Relaxed structures: Li2S

In Li2S, a fraction x of the S atoms was replaced by Se. Every composition used one cell of 12 atoms with 4 of these sites, and the atoms and the lattice relaxed.

Li8SeS3 (Pm-3m), relaxed in PBEsol (Quantum ESPRESSO):
{"group": "Pm-3m", "cell": {"a": 5.728}, "sites": [["Li", "8g", 0.2543, 0.2543, 0.2543], ["S", "3c", 0, 0.5, 0.5], ["Se", "1a", 0, 0, 0]]}

Li4SeS (P4/mmm), relaxed in PBEsol (Quantum ESPRESSO):
{"group": "P4/mmm", "cell": {"a": 4.098, "c": 5.813}, "sites": [["Li", "4i", 0, 0.5, 0.2588], ["S", "1d", 0.5, 0.5, 0.5], ["Se", "1a", 0, 0, 0]]}

Li8Se3S (Pm-3m), relaxed in PBEsol (Quantum ESPRESSO):
{"group": "Pm-3m", "cell": {"a": 5.874}, "sites": [["Li", "8g", 0.2545, 0.2545, 0.2545], ["S", "1b", 0.5, 0.5, 0.5], ["Se", "3d", 0, 0, 0.5]]}
